Relaxed structures: MnFe2Ni

Films of MnFe2Ni with (110) faces were cut to different thicknesses. Each has the bulk's composition, and bare surfaces. The in-plane lattice was held at the bulk's, and all atoms relaxed.

The (110) surface of MnFe2Ni (P4/mmm), 3.4 Å film, spin-polarized, relaxed in LDA (Quantum ESPRESSO):
8
Lattice="6.9126 0 0 0 3.4087 0 0 0 14.7026" pbc="T T F"
Mn 3.456 0 6.381
Ni 0 0 6.533
Fe 1.703 1.704 6.52
Fe 5.21 1.704 6.52
Fe 1.703 0 8.183
Fe 5.21 0 8.183
Ni 0 1.704 8.169
Mn 3.456 1.704 8.321
